Relaxed structures: W2S3Se

In W2S3Se, one S atom in 18 (site 2 of 3) was replaced by P, Cl or Te. All runs used one cell of 36 atoms, in which the atoms and the lattice relaxed.

W2S3Se (P1), relaxed in r2SCAN+D3(BJ):
36
Lattice="-1.5084 6.3991 5.3344 -6.5672 -6.3981 0.0551 5.0608 -6.3991 5.2786" pbc="T T T"
Se -2.108 -0.813 1.325
S -1.951 -3.989 1.368
S 1.004 -0.803 2.204
S -5.526 -3.996 2.27
W -0.714 -5.583 2.666
W -0.714 -2.416 2.69
W -0.715 0.816 2.666
S -2.705 -8.808 4.035
Se -2.862 -5.586 3.992
S -2.705 -2.409 4.035
Se -2.862 0.813 3.992
S 0.288 -8.801 4.881
S 0.251 -5.595 4.871
S -6.28 -2.401 4.937
S 0.287 -2.402 4.881
S -6.318 0.804 4.926
S 0.25 0.803 4.871
W -1.468 -7.214 5.333
W -1.469 -0.815 5.333
W -1.469 5.583 5.333
W -1.467 -10.381 5.357
W -1.467 -3.983 5.357
W -1.468 2.416 5.358
S 3.109 -3.99 6.647
Se -3.615 -7.211 6.659
S -3.459 -3.989 6.702
Se -3.616 -0.813 6.659
S -0.503 -7.201 7.538
S -0.466 -3.996 7.548
S -0.504 -0.802 7.538
S -0.467 2.403 7.549
W -2.221 -8.814 8.024
W -2.222 -5.583 8
W -2.221 -2.415 8.024
S 2.355 -2.41 9.314
Se 2.198 0.813 9.271

W2S3Se (P1), relaxed in rVV10:
36
Lattice="-1.5311 6.4964 5.4157 -6.6035 -6.495 0.0731 5.0755 -6.4967 5.3421" pbc="T T T"
Se -2.147 -0.826 1.344
S -1.979 -4.05 1.389
S 1.019 -0.815 2.237
S -5.545 -4.055 2.321
W -0.723 -5.667 2.707
W -0.723 -2.453 2.732
W -0.724 0.829 2.707
S -2.743 -8.942 4.097
Se -2.911 -5.67 4.051
S -2.744 -2.446 4.097
Se -2.912 0.826 4.051
S 0.255 -5.68 4.945
S 0.254 0.816 4.945
S 0.296 -8.935 4.956
S -6.31 -2.438 5.029
S 0.295 -2.439 4.956
S -6.351 0.817 5.019
W -1.486 -10.538 5.44
W -1.488 -7.324 5.414
W -1.487 -4.042 5.44
W -1.489 -0.828 5.415
W -1.488 2.454 5.44
W -1.49 5.668 5.415
S 3.095 -4.051 6.731
Se -3.676 -7.322 6.759
S -3.509 -4.049 6.805
Se -3.677 -0.826 6.759
S -0.51 -7.311 7.653
S -0.47 -4.056 7.664
S -0.511 -0.815 7.653
S -0.471 2.44 7.664
W -2.252 -8.949 8.148
W -2.253 -5.667 8.122
W -2.253 -2.453 8.148
S 2.33 -2.447 9.439
Se 2.162 0.826 9.394

P substituting for S (site 2 of 3) in W2S3Se (P1), 1 in 18, relaxed in r2SCAN+D3(BJ):
36
Lattice="-1.5012 6.422 5.3573 -6.4797 -6.431 0.0834 4.9524 -6.4134 5.267" pbc="T T T"
Se -2.093 -0.818 1.332
S -1.941 -4.004 1.376
S 0.996 -0.803 2.201
S -5.452 -4.013 2.296
W -0.709 -5.598 2.675
W -0.696 -2.436 2.699
W -0.715 0.821 2.67
S -2.725 -8.836 4.047
Se -2.863 -5.598 4.011
Se -2.846 0.805 4.016
S -2.692 -2.425 4.059
S 0.255 -8.832 4.894
S 0.227 -5.623 4.889
S 0.281 -2.424 4.899
S 0.241 0.799 4.878
S -6.195 -2.416 4.973
S -6.237 0.808 4.967
W -1.46 5.612 5.35
W -1.499 -10.413 5.369
W -1.494 -7.241 5.353
W -1.475 -4 5.387
W -1.462 -0.832 5.356
W -1.452 2.423 5.386
S 3.002 -3.994 6.647
Se -3.634 -7.232 6.687
S -3.469 -4.001 6.729
Se -3.606 -0.816 6.683
S -0.537 -7.224 7.56
S -0.489 -4.014 7.582
S -0.518 -0.816 7.567
P -0.429 2.402 7.583
W -2.247 -8.842 8.049
W -2.248 -5.597 8.03
W -2.239 -2.429 8.056
S 2.26 -2.403 9.329
Se 2.092 0.83 9.279

P substituting for S (site 2 of 3) in W2S3Se (P1), 1 in 18, relaxed in rVV10:
36
Lattice="-1.5217 6.5181 5.4385 -6.5377 -6.5283 0.0944 4.9872 -6.509 5.3372" pbc="T T T"
Se -2.133 -0.831 1.35
S -1.972 -4.064 1.397
S 1.01 -0.816 2.235
S -5.491 -4.075 2.341
W -0.718 -5.68 2.715
W -0.706 -2.475 2.74
W -0.725 0.833 2.71
S -2.764 -8.968 4.11
Se -2.913 -5.682 4.071
S -2.731 -2.462 4.121
Se -2.897 0.818 4.075
S 0.263 -8.964 4.968
S 0.232 -5.707 4.963
S 0.288 -2.461 4.972
S 0.244 0.81 4.952
S -6.245 -2.454 5.059
S -6.288 0.819 5.053
W -1.513 -7.35 5.435
W -1.484 -0.846 5.437
W -1.478 5.695 5.431
W -1.518 -10.569 5.452
W -1.494 -4.059 5.47
W -1.473 2.46 5.47
S 3.009 -4.052 6.737
Se -3.694 -7.341 6.787
S -3.518 -4.061 6.833
Se -3.667 -0.829 6.784
S -0.542 -7.333 7.675
S -0.49 -4.074 7.697
S -0.525 -0.829 7.681
P -0.432 2.438 7.698
W -2.278 -8.976 8.172
W -2.277 -5.681 8.152
W -2.268 -2.467 8.179
Se 2.08 0.844 9.409
S 2.257 -2.438 9.461

P substituting for S (site 2 of 3) in W2S3Se (P1), 1 in 18, relaxed in HSE06+D3(BJ):
36
Lattice="-1.4916 6.323 5.2691 -6.2169 -6.3243 0.135 4.7224 -6.3217 5.1334" pbc="T T T"
S -1.934 -3.943 1.348
Se -2.082 -0.804 1.304
S 1.003 -0.794 2.178
S -5.189 -3.943 2.318
W -0.695 -5.513 2.633
W -0.707 0.807 2.63
W -0.691 -2.396 2.656
Se -2.836 -5.514 3.94
Se -2.829 0.793 3.944
S -2.704 -8.702 3.974
S -2.68 -2.385 3.986
S 0.277 -8.697 4.823
S 0.251 -5.533 4.819
S 0.294 -2.386 4.825
S 0.256 0.793 4.813
S -5.967 0.804 4.947
S -5.926 -2.375 4.954
W -1.471 -10.255 5.284
W -1.465 -7.129 5.268
W -1.456 -3.939 5.299
W -1.445 -0.815 5.271
W -1.443 2.385 5.298
W -1.449 5.524 5.264
S 2.772 -3.943 6.482
Se -3.595 -7.123 6.573
S -3.446 -3.941 6.614
Se -3.579 -0.801 6.568
S -0.503 -7.114 7.449
S -0.464 -3.948 7.466
S -0.493 -0.801 7.456
P -0.401 2.37 7.473
W -2.211 -8.707 7.922
W -2.214 -5.512 7.902
W -2.212 -2.39 7.925
S 2.035 -2.373 9.12
Se 1.871 0.807 9.069

Cl substituting for S (site 2 of 3) in W2S3Se (P1), 1 in 18, relaxed in r2SCAN+D3(BJ):
36
Lattice="-1.5036 6.3882 5.3264 -6.581 -6.3931 0.0524 5.0646 -6.385 5.2726" pbc="T T T"
Se -2.127 -0.812 1.33
S -1.924 -3.984 1.37
S 1.003 -0.801 2.209
S -5.531 -3.996 2.26
W -0.729 -5.6 2.678
W -0.733 -2.392 2.705
W -0.714 0.821 2.658
S -2.718 -8.797 4.023
Se -2.881 -5.581 3.976
S -2.72 -2.386 4.025
Se -2.874 0.825 3.978
S 0.286 -8.794 4.875
S 0.249 -5.589 4.873
S -6.278 -2.401 4.922
S 0.282 -2.386 4.887
S -6.33 0.784 4.919
S 0.255 0.807 4.859
W -1.475 -10.367 5.347
W -1.474 -7.204 5.32
W -1.475 -3.972 5.336
W -1.476 -0.797 5.336
W -1.463 2.425 5.315
W -1.472 5.552 5.33
Se -3.628 -7.204 6.642
S 3.106 -3.979 6.63
S -3.47 -3.984 6.685
Se -3.634 -0.809 6.653
S -0.51 -7.194 7.524
S -0.468 -3.995 7.53
S -0.501 -0.81 7.535
Cl -0.354 2.392 7.565
W -2.229 -8.806 8.012
W -2.228 -5.575 7.985
W -2.224 -2.416 8.011
S 2.345 -2.41 9.288
Se 2.204 0.806 9.259

Cl substituting for S (site 2 of 3) in W2S3Se (P1), 1 in 18, relaxed in rVV10:
36
Lattice="-1.5261 6.4836 5.4061 -6.6252 -6.4871 0.0666 5.0902 -6.4814 5.3384" pbc="T T T"
Se -2.168 -0.824 1.347
S -1.951 -4.043 1.392
S 1.019 -0.814 2.242
S -5.556 -4.054 2.308
W -0.739 -5.683 2.717
W -0.743 -2.426 2.745
W -0.723 0.834 2.698
Se -2.931 -5.664 4.034
Se -2.926 0.838 4.035
S -2.754 -8.929 4.084
S -2.76 -2.421 4.087
S 0.297 -8.925 4.948
S 0.255 -5.672 4.945
S 0.26 0.82 4.932
S -6.315 -2.436 5.01
S 0.29 -2.42 4.959
S -6.369 0.797 5.007
W -1.491 -10.522 5.428
W -1.492 -7.313 5.4
W -1.493 -4.031 5.416
W -1.496 -0.808 5.417
W -1.484 2.46 5.396
W -1.493 5.635 5.411
Se -3.687 -7.311 6.74
S 3.104 -4.039 6.717
S -3.518 -4.044 6.785
Se -3.696 -0.822 6.751
S -0.513 -7.302 7.637
S -0.469 -4.054 7.642
S -0.506 -0.821 7.649
Cl -0.341 2.43 7.681
W -2.257 -8.938 8.132
W -2.256 -5.658 8.105
W -2.253 -2.453 8.132
S 2.331 -2.447 9.414
Se 2.179 0.818 9.383

Cl substituting for S (site 2 of 3) in W2S3Se (P1), 1 in 18, relaxed in HSE06+D3(BJ):
36
Lattice="-1.4871 6.2882 5.2398 -6.3188 -6.2822 0.0922 4.8501 -6.295 5.1539" pbc="T T T"
S -1.934 -3.923 1.335
Se -2.113 -0.802 1.302
S 1.017 -0.787 2.181
S -5.262 -3.918 2.273
W -0.71 -5.5 2.63
W -0.701 0.807 2.618
W -0.713 -2.364 2.652
Se -2.847 -5.499 3.911
Se -2.851 0.807 3.91
S -2.685 -8.661 3.956
S -2.697 -2.353 3.953
S 0.323 -8.654 4.806
S 0.283 -5.498 4.803
S 0.307 -2.35 4.813
S 0.279 0.794 4.791
S -6.003 -2.351 4.891
S -6.05 0.788 4.889
W -1.435 -7.092 5.241
W -1.444 2.382 5.242
W -1.452 5.471 5.246
W -1.43 -10.205 5.268
W -1.443 -3.913 5.253
W -1.447 -0.786 5.252
Se -3.577 -7.091 6.537
S 2.892 -3.93 6.484
Se -3.593 -0.798 6.545
S -3.431 -3.925 6.576
S -0.456 -7.08 7.417
S -0.423 -3.927 7.417
S -0.462 -0.792 7.425
Cl -0.345 2.369 7.44
W -2.175 -8.667 7.888
W -2.175 -5.488 7.863
W -2.18 -2.379 7.885
S 2.144 -2.384 9.103
Se 2.005 0.783 9.07

Te substituting for S (site 2 of 3) in W2S3Se (P1), 1 in 18, relaxed in r2SCAN+D3(BJ):
36
Lattice="-1.5282 6.4224 5.3524 -6.6209 -6.387 0.0229 5.1956 -6.4549 5.3551" pbc="T T T"
Se -2.116 -0.831 1.329
S -1.863 -4.012 1.407
S -5.612 -3.964 2.228
S 0.999 -0.761 2.203
W -0.678 -5.64 2.713
W -0.699 -2.384 2.73
W -0.743 0.825 2.659
Se -2.829 -5.607 4.03
Se -2.88 0.805 4.013
S -2.654 -8.837 4.082
S -2.691 -2.429 4.072
S 0.243 0.8 4.849
S 0.329 -8.827 4.911
S 0.284 -5.623 4.921
S -6.347 -2.355 4.876
S 0.297 -2.382 4.926
S -6.41 0.851 4.899
W -1.458 2.426 5.332
W -1.416 -10.418 5.394
W -1.43 -7.237 5.376
W -1.43 -3.997 5.391
W -1.471 -0.816 5.363
W -1.489 5.598 5.35
Se -3.581 -7.236 6.702
S -3.414 -4.015 6.735
S 3.209 -4.038 6.718
Se -3.611 -0.826 6.704
S -0.462 -7.219 7.577
S -0.437 -4.007 7.591
S -0.493 -0.828 7.569
Te -0.099 2.43 7.665
W -2.185 -5.605 8.046
W -2.176 -8.838 8.058
W -2.204 -2.432 8.068
S 2.466 -2.453 9.404
Se 2.305 0.753 9.376

Te substituting for S (site 2 of 3) in W2S3Se (P1), 1 in 18, relaxed in rVV10:
36
Lattice="-1.5548 6.5199 5.4333 -6.6498 -6.4774 0.0401 5.2169 -6.559 5.4235" pbc="T T T"
Se -2.156 -0.845 1.346
S -1.889 -4.074 1.43
S 1.013 -0.772 2.239
S -5.623 -4.018 2.28
W -0.755 0.839 2.699
W -0.684 -5.725 2.755
W -0.709 -2.42 2.772
Se -2.873 -5.693 4.094
S -2.729 -2.469 4.137
Se -2.934 0.816 4.072
S -2.679 -8.971 4.15
S 0.244 0.814 4.923
S 0.35 -8.959 4.989
S 0.296 -5.705 4.995
S -6.372 -2.385 4.966
S 0.306 -2.415 5
S -6.438 0.871 4.991
W -1.492 -0.829 5.445
W -1.483 2.463 5.412
W -1.511 5.681 5.433
W -1.421 -10.575 5.482
W -1.439 -7.346 5.462
W -1.443 -4.057 5.475
Se -3.631 -7.346 6.806
S -3.453 -4.078 6.842
S 3.201 -4.106 6.806
Se -3.672 -0.842 6.807
S -0.456 -7.328 7.696
S -0.431 -4.065 7.708
S -0.498 -0.838 7.683
Te -0.096 2.471 7.781
W -2.196 -8.973 8.184
W -2.204 -5.69 8.172
W -2.228 -2.469 8.194
S 2.444 -2.497 9.533
Se 2.275 0.755 9.506

Te substituting for S (site 2 of 3) in W2S3Se (P1), 1 in 18, relaxed in HSE06+D3(BJ):
36
Lattice="-1.5021 6.3229 5.2707 -6.3542 -6.2989 0.0795 4.9193 -6.3444 5.2073" pbc="T T T"
Se -2.111 -0.81 1.294
S -1.891 -3.949 1.369
S 1.002 -0.759 2.187
S -5.334 -3.918 2.262
W -0.733 0.811 2.619
W -0.69 -5.551 2.663
W -0.711 -2.347 2.681
Se -2.868 0.792 3.936
S -2.654 -8.691 4.01
Se -2.825 -5.52 3.959
S -2.693 -2.39 3.999
S 0.329 -8.695 4.837
S 0.293 -5.533 4.842
S 0.301 -2.346 4.848
S 0.252 0.788 4.787
S -6.063 -2.344 4.869
S -6.111 0.823 4.898
W -1.456 2.387 5.246
W -1.417 -10.258 5.305
W -1.42 -7.121 5.292
W -1.421 -3.936 5.3
W -1.463 -0.802 5.278
W -1.458 5.507 5.275
S 2.942 -3.961 6.539
Se -3.565 -7.117 6.584
S -3.396 -3.954 6.615
Se -3.595 -0.813 6.589
S -0.447 -7.113 7.468
S -0.422 -3.944 7.474
S -0.476 -0.813 7.457
Te -0.107 2.396 7.544
W -2.169 -8.701 7.927
W -2.166 -5.52 7.919
W -2.186 -2.392 7.938
S 2.205 -2.396 9.181
Se 2.067 0.744 9.165
